Crystal record: Hf2Si4C5 (R-3m)

This crystal was built from Zr2Si4C5 (R-3m; itself made from Al4Hf2C5 by substitution) by replacing Zr by Hf.

Method
We optimised the atoms and lattice with plane-wave rVV10 in the DFT code, keeping the symmetry.

Computing times, on virtual CPUs of a shared Intel Xeon (Granite Rapids) server
Method | k-points | One run
rVV10 | 12×12×12 | 5.1 min on 1 CPU
r2SCAN | 12×12×12 | 3.7 min on 2 CPUs
One run is the wall time to compute the 11-atom cell from scratch, at fixed geometry with those k-points, plus any analysis of its bands, orbitals and charges, which differs between methods.

A machine-learned potential finds that this structure, once disturbed, distorts and gains at least 161 meV per atom. The density of states is a broadened average over interpolated bands, and can be 20% or more from the value at the Fermi level itself. The formation energy's elemental references include diamond-cubic C. The geometry comes from the rVV10 functional, which tends to make lattice constants too large, by up to about 3%.

Structure
data_Hf2Si4C5
_symmetry_space_group_name_H-M 'R-3m'
_symmetry_Int_Tables_number 166
_cell_length_a 3.14
_cell_length_b 3.14
_cell_length_c 46.262
_cell_angle_alpha 90
_cell_angle_beta 90
_cell_angle_gamma 120
loop_
_atom_site_label
_atom_site_fract_x
_atom_site_fract_y
_atom_site_fract_z
C1 0 0 0.2674
C2 0 0 0
C3 0 0 0.1222
Si1 0 0 0.0815
Si2 0 0 0.1957
Hf1 0 0 0.3615

Properties
Property | rVV10
Formation energy (eV/atom) | −0.168
Volume per atom (Å³) | 11.97
Density of states within 0.4 eV of E_F (states/eV per atom) | 0.20

It has no band gap in rVV10.